Magnetic moments of HoRe2Fe10 (Immm)

The starting structure is Materials Project mp-1224172.

VASP relaxed the atoms and the lattice in PBE, with PBE PAW potentials (Fe_pv, Ho_3, Re), a 520 eV cutoff, Gaussian smearing of 0.1 eV and 6×6×6 k-points along the computed cell's own vectors. The spins are collinear and spin–orbit coupling is left out, so no moment has an orbital part. An atom's moment is the part within a sphere round it, so the atoms' moments needn't add up to the cell's. In a test, such moments on V to Ni lay typically 0.2 to 0.4 μB from measured ordered moments. In a test, a search of spin orders like the one below ended with antiparallel spins for three in four known antiferromagnets, and with parallel ones for seven in eight ferromagnets.

Computing times, on virtual CPUs of a shared Intel Xeon server
Method | k-points | Work | Runs | Total CPU time
PBE (VASP) | 6×6×6 | 1 cell of 13 atoms, relaxed | 7 | 34 h
A total includes any relaxation, mostly from another method's geometry, and further runs for band edges, spin states, other properties or references, whose cells and meshes can differ.

The 4f electrons of Ho are frozen in the core, as in Ho³⁺, so no computed moment includes theirs. By Hund's rules the free ion has 10 μB, from spin and orbit together, and a crystal's field can lower that. The PBE formation energy is against the pure elements, each relaxed by the same method, and has no fitted corrections. In a test on known compounds, such values lay typically 0.05 eV per atom from measured enthalpies, and over 0.18 in one case of ten. It doesn't show whether the crystal is stable against other compounds.

Net spin moment of the 13-atom cell, without the 4f electrons of Ho: PBE gives 18.92 μB
Formation energy: PBE gives −0.044 eV/atom
Volume: PBE gives 13.07 Å³ per atom

In PBE the state given has parallel spins, and no gap or one of under 0.1 eV. Its spins started with sizes of 3 μB on Fe. The crystal was first relaxed from a start with parallel spins, and one other pattern of signs was then tried at that geometry. The first state is the one given. The other had antiparallel spins that don't cancel, with a net moment of 14.67 μB for this cell, and lay 27 meV per atom of Fe above it. An order that wasn't tried may lie lower. The relaxation kept the symmetry of the atoms and their starting spins. Any distortions of under 0.02 Å were then averaged out.

The crystal is orthorhombic (Immm). Its 13-atom cell in JSON:
{"lattice_angstrom": [[-2.3432, 4.2167, 4.2977], [2.3432, -4.2167, 4.2977], [2.3432, 4.2167, -4.2977]], "species": ["Fe", "Fe", "Fe", "Fe", "Fe", "Fe", "Fe", "Fe", "Fe", "Fe", "Ho", "Re", "Re"], "fractional": [[0.0, 0.0, 0.5], [0.0, 0.5, 0.0], [0.5, 0.5, 0.5], [0.5, 0.0, 0.0], [0.2179, 0.5, 0.7179], [0.7821, 0.5, 0.2821], [0.2306, 0.7306, 0.5], [0.7694, 0.2694, 0.5], [0.642, 0.0, 0.642], [0.358, 0.0, 0.358], [0.0, 0.0, 0.0], [0.6415, 0.6415, 0.0], [0.3585, 0.3585, 0.0]]}

Spin moments in μB, without the 4f electrons of Ho, in the same order of atoms:
PBE: 1.73 1.73 1.73 1.73 2.21 2.21 1.85 1.85 2.49 2.49 −0.30 −0.31 −0.31